Relaxed structures: HfTi2S5Se

In HfTi2S5Se, every Ti atom was replaced by Sn or Ta. Each began in the structure of HfTi2S5Se, and the atoms and the lattice relaxed within its symmetry.

HfTi2S5Se (P3m1), relaxed in optPBE-vdW (VASP):
{"group": "P3m1", "cell": {"a": 3.536, "c": 17.946}, "sites": [["Hf", "1b", "1/3", "2/3", 0.3288], ["S", "1a", 0, 0, 0.2451], ["S", "1a", 0, 0, 0.9208], ["S", "1c", "2/3", "1/3", 0.0748], ["S", "1c", "2/3", "1/3", 0.4127], ["S", "1c", "2/3", "1/3", 0.7524], ["Se", "1a", 0, 0, 0.5887], ["Ti", "1b", "1/3", "2/3", 0.6787], ["Ti", "1b", "1/3", "2/3", 0.9979]]}

HfTi2S5Se (P3m1), relaxed in r2SCAN+D3(BJ)+SOC (our DFT code):
{"group": "P3m1", "cell": {"a": 3.507, "c": 17.467}, "sites": [["Hf", "1b", "1/3", "2/3", 0.3291], ["S", "1a", 0, 0, 0.244], ["S", "1a", 0, 0, 0.9194], ["S", "1c", "2/3", "1/3", 0.0756], ["S", "1c", "2/3", "1/3", 0.4144], ["S", "1c", "2/3", "1/3", 0.7535], ["Se", "1a", 0, 0, 0.588], ["Ti", "1b", "1/3", "2/3", 0.6784], ["Ti", "1b", "1/3", "2/3", 0.9976]]}

HfTi2S5Se (P3m1), relaxed in HSE06+D3(BJ) (our DFT code):
{"group": "P3m1", "cell": {"a": 3.463, "c": 16.841}, "sites": [["Hf", "1b", "1/3", "2/3", 0.3297], ["S", "1a", 0, 0, 0.2406], ["S", "1a", 0, 0, 0.9165], ["S", "1c", "2/3", "1/3", 0.0781], ["S", "1c", "2/3", "1/3", 0.4189], ["S", "1c", "2/3", "1/3", 0.7561], ["Se", "1a", 0, 0, 0.585], ["Ti", "1b", "1/3", "2/3", 0.6777], ["Ti", "1b", "1/3", "2/3", 0.9974]]}

HfSn2S5Se (P3m1), relaxed in rVV10 (our DFT code):
{"group": "P3m1", "cell": {"a": 3.743, "c": 17.747}, "sites": [["Hf", "1b", "1/3", "2/3", 0.329], ["S", "1a", 0, 0, 0.2491], ["S", "1a", 0, 0, 0.917], ["S", "1c", "2/3", "1/3", 0.0848], ["S", "1c", "2/3", "1/3", 0.4093], ["S", "1c", "2/3", "1/3", 0.7574], ["Se", "1a", 0, 0, 0.5796], ["Sn", "1b", "1/3", "2/3", 0.0008], ["Sn", "1b", "1/3", "2/3", 0.673]]}

HfSn2S5Se (P3m1), relaxed in optPBE-vdW (VASP):
{"group": "P3m1", "cell": {"a": 3.727, "c": 18.319}, "sites": [["Hf", "1b", "1/3", "2/3", 0.3294], ["S", "1a", 0, 0, 0.2521], ["S", "1a", 0, 0, 0.9204], ["S", "1c", "2/3", "1/3", 0.0826], ["S", "1c", "2/3", "1/3", 0.407], ["S", "1c", "2/3", "1/3", 0.7535], ["Se", "1a", 0, 0, 0.5817], ["Sn", "1b", "1/3", "2/3", 0.0014], ["Sn", "1b", "1/3", "2/3", 0.6719]]}

HfSn2S5Se (P3m1), relaxed in LDA (GPAW):
{"group": "P3m1", "cell": {"a": 3.627, "c": 17.236}, "sites": [["Hf", "1b", "1/3", "2/3", 0.3293], ["S", "1a", 0, 0, 0.2474], ["S", "1a", 0, 0, 0.916], ["S", "1c", "2/3", "1/3", 0.086], ["S", "1c", "2/3", "1/3", 0.4115], ["S", "1c", "2/3", "1/3", 0.758], ["Se", "1a", 0, 0, 0.5784], ["Sn", "1b", "1/3", "2/3", 0.001], ["Sn", "1b", "1/3", "2/3", 0.6725]]}

HfSn2S5Se (P3m1), relaxed in r2SCAN+D3(BJ)+SOC (our DFT code):
{"group": "P3m1", "cell": {"a": 3.675, "c": 17.949}, "sites": [["Hf", "1b", "1/3", "2/3", 0.3296], ["S", "1a", 0, 0, 0.2509], ["S", "1a", 0, 0, 0.9205], ["S", "1c", "2/3", "1/3", 0.0827], ["S", "1c", "2/3", "1/3", 0.4085], ["S", "1c", "2/3", "1/3", 0.7532], ["Se", "1a", 0, 0, 0.5816], ["Sn", "1b", "1/3", "2/3", 0.0015], ["Sn", "1b", "1/3", "2/3", 0.6716]]}

HfSn2S5Se (P3m1), relaxed in HSE06+D3(BJ) (our DFT code):
{"group": "P3m1", "cell": {"a": 3.64, "c": 17.302}, "sites": [["Hf", "1b", "1/3", "2/3", 0.3297], ["S", "1a", 0, 0, 0.2475], ["S", "1a", 0, 0, 0.9179], ["S", "1c", "2/3", "1/3", 0.0848], ["S", "1c", "2/3", "1/3", 0.4122], ["S", "1c", "2/3", "1/3", 0.7557], ["Se", "1a", 0, 0, 0.5791], ["Sn", "1b", "1/3", "2/3", 0.0013], ["Sn", "1b", "1/3", "2/3", 0.6718]]}

HfTa2S5Se (P3m1), relaxed in r2SCAN+D3(BJ) (our DFT code):
{"group": "P3m1", "cell": {"a": 3.472, "c": 17.879}, "sites": [["Hf", "1b", "1/3", "2/3", 0.3296], ["S", "1a", 0, 0, 0.2455], ["S", "1a", 0, 0, 0.9174], ["S", "1c", "2/3", "1/3", 0.0818], ["S", "1c", "2/3", "1/3", 0.414], ["S", "1c", "2/3", "1/3", 0.7556], ["Se", "1a", 0, 0, 0.582], ["Ta", "1b", "1/3", "2/3", 0.6744], ["Ta", "1b", "1/3", "2/3", 0.9997]]}

HfTa2S5Se (P3m1), relaxed in rVV10 (our DFT code):
{"group": "P3m1", "cell": {"a": 3.516, "c": 17.899}, "sites": [["Hf", "1b", "1/3", "2/3", 0.3294], ["S", "1a", 0, 0, 0.2444], ["S", "1a", 0, 0, 0.9165], ["S", "1c", "2/3", "1/3", 0.0831], ["S", "1c", "2/3", "1/3", 0.4148], ["S", "1c", "2/3", "1/3", 0.7569], ["Se", "1a", 0, 0, 0.5803], ["Ta", "1b", "1/3", "2/3", 0.6746], ["Ta", "1b", "1/3", "2/3", 0.9999]]}

HfTa2S5Se (P3m1), relaxed in optPBE-vdW (VASP):
{"group": "P3m1", "cell": {"a": 3.503, "c": 18.36}, "sites": [["Hf", "1b", "1/3", "2/3", 0.3295], ["S", "1a", 0, 0, 0.2469], ["S", "1a", 0, 0, 0.9187], ["S", "1c", "2/3", "1/3", 0.0811], ["S", "1c", "2/3", "1/3", 0.4125], ["S", "1c", "2/3", "1/3", 0.7544], ["Se", "1a", 0, 0, 0.5826], ["Ta", "1b", "1/3", "2/3", 0], ["Ta", "1b", "1/3", "2/3", 0.6742]]}

HfTa2S5Se (P3m1), relaxed in LDA (GPAW):
{"group": "P3m1", "cell": {"a": 3.4, "c": 17.207}, "sites": [["Hf", "1b", "1/3", "2/3", 0.3297], ["S", "1a", 0, 0, 0.2414], ["S", "1a", 0, 0, 0.9136], ["S", "1c", "2/3", "1/3", 0.0862], ["S", "1c", "2/3", "1/3", 0.4185], ["S", "1c", "2/3", "1/3", 0.7593], ["Se", "1a", 0, 0, 0.5772], ["Ta", "1b", "1/3", "2/3", 0], ["Ta", "1b", "1/3", "2/3", 0.6741]]}

HfTa2S5Se (P3m1), relaxed in r2SCAN+D3(BJ)+SOC (our DFT code):
{"group": "P3m1", "cell": {"a": 3.472, "c": 17.877}, "sites": [["Hf", "1b", "1/3", "2/3", 0.3296], ["S", "1a", 0, 0, 0.2456], ["S", "1a", 0, 0, 0.9174], ["S", "1c", "2/3", "1/3", 0.0818], ["S", "1c", "2/3", "1/3", 0.414], ["S", "1c", "2/3", "1/3", 0.7556], ["Se", "1a", 0, 0, 0.582], ["Ta", "1b", "1/3", "2/3", 0.6744], ["Ta", "1b", "1/3", "2/3", 0.9997]]}

HfTa2S5Se (P3m1), relaxed in HSE06+D3(BJ) (our DFT code):
{"group": "P3m1", "cell": {"a": 3.417, "c": 17.22}, "sites": [["Hf", "1b", "1/3", "2/3", 0.33], ["S", "1a", 0, 0, 0.2418], ["S", "1a", 0, 0, 0.913], ["S", "1c", "2/3", "1/3", 0.0855], ["S", "1c", "2/3", "1/3", 0.4187], ["S", "1c", "2/3", "1/3", 0.7596], ["Se", "1a", 0, 0, 0.5779], ["Ta", "1b", "1/3", "2/3", 0.6742], ["Ta", "1b", "1/3", "2/3", 0.9993]]}

HfSn2S5Se (P3m1), held on the lattice of HfTi2S5Se, relaxed in r2SCAN+D3(BJ) (our DFT code):
{"group": "P3m1", "cell": {"a": 3.507, "c": 17.468}, "sites": [["Hf", "1b", "1/3", "2/3", 0.3296], ["S", "1a", 0, 0, 0.2451], ["S", "1a", 0, 0, 0.9158], ["S", "1c", "2/3", "1/3", 0.0879], ["S", "1c", "2/3", "1/3", 0.4145], ["S", "1c", "2/3", "1/3", 0.7577], ["Se", "1a", 0, 0, 0.5764], ["Sn", "1b", "1/3", "2/3", 0.0018], ["Sn", "1b", "1/3", "2/3", 0.6713]]}

HfSn2S5Se (P3m1), held on the lattice of HfTi2S5Se, relaxed in rVV10 (our DFT code):
{"group": "P3m1", "cell": {"a": 3.546, "c": 17.512}, "sites": [["Hf", "1b", "1/3", "2/3", 0.3291], ["S", "1a", 0, 0, 0.2437], ["S", "1a", 0, 0, 0.914], ["S", "1c", "2/3", "1/3", 0.0899], ["S", "1c", "2/3", "1/3", 0.415], ["S", "1c", "2/3", "1/3", 0.7603], ["Se", "1a", 0, 0, 0.5741], ["Sn", "1b", "1/3", "2/3", 0.002], ["Sn", "1b", "1/3", "2/3", 0.672]]}

HfSn2S5Se (P3m1), held on the lattice of HfTi2S5Se, relaxed in optPBE-vdW (VASP):
{"group": "P3m1", "cell": {"a": 3.536, "c": 17.942}, "sites": [["Hf", "1b", "1/3", "2/3", 0.3294], ["S", "1a", 0, 0, 0.2462], ["S", "1a", 0, 0, 0.9164], ["S", "1c", "2/3", "1/3", 0.0879], ["S", "1c", "2/3", "1/3", 0.413], ["S", "1c", "2/3", "1/3", 0.7574], ["Se", "1a", 0, 0, 0.5761], ["Sn", "1b", "1/3", "2/3", 0.0022], ["Sn", "1b", "1/3", "2/3", 0.6713]]}

HfSn2S5Se (P3m1), held on the lattice of HfTi2S5Se, relaxed in LDA (GPAW):
{"group": "P3m1", "cell": {"a": 3.423, "c": 16.709}, "sites": [["Hf", "1b", "1/3", "2/3", 0.329], ["S", "1a", 0, 0, 0.2396], ["S", "1a", 0, 0, 0.911], ["S", "1c", "2/3", "1/3", 0.0933], ["S", "1c", "2/3", "1/3", 0.419], ["S", "1c", "2/3", "1/3", 0.7633], ["Se", "1a", 0, 0, 0.5704], ["Sn", "1b", "1/3", "2/3", 0.0025], ["Sn", "1b", "1/3", "2/3", 0.6719]]}

HfSn2S5Se (P3m1), held on the lattice of HfTi2S5Se, relaxed in r2SCAN+D3(BJ)+SOC (our DFT code):
{"group": "P3m1", "cell": {"a": 3.507, "c": 17.466}, "sites": [["Hf", "1b", "1/3", "2/3", 0.3296], ["S", "1a", 0, 0, 0.2451], ["S", "1a", 0, 0, 0.9159], ["S", "1c", "2/3", "1/3", 0.0879], ["S", "1c", "2/3", "1/3", 0.4144], ["S", "1c", "2/3", "1/3", 0.7577], ["Se", "1a", 0, 0, 0.5763], ["Sn", "1b", "1/3", "2/3", 0.0019], ["Sn", "1b", "1/3", "2/3", 0.6713]]}

HfSn2S5Se (P3m1), held on the lattice of HfTi2S5Se, relaxed in HSE06+D3(BJ) (our DFT code):
{"group": "P3m1", "cell": {"a": 3.463, "c": 16.847}, "sites": [["Hf", "1b", "1/3", "2/3", 0.3297], ["S", "1a", 0, 0, 0.2415], ["S", "1a", 0, 0, 0.9129], ["S", "1c", "2/3", "1/3", 0.0903], ["S", "1c", "2/3", "1/3", 0.4182], ["S", "1c", "2/3", "1/3", 0.7606], ["Se", "1a", 0, 0, 0.5736], ["Sn", "1b", "1/3", "2/3", 0.0016], ["Sn", "1b", "1/3", "2/3", 0.6716]]}
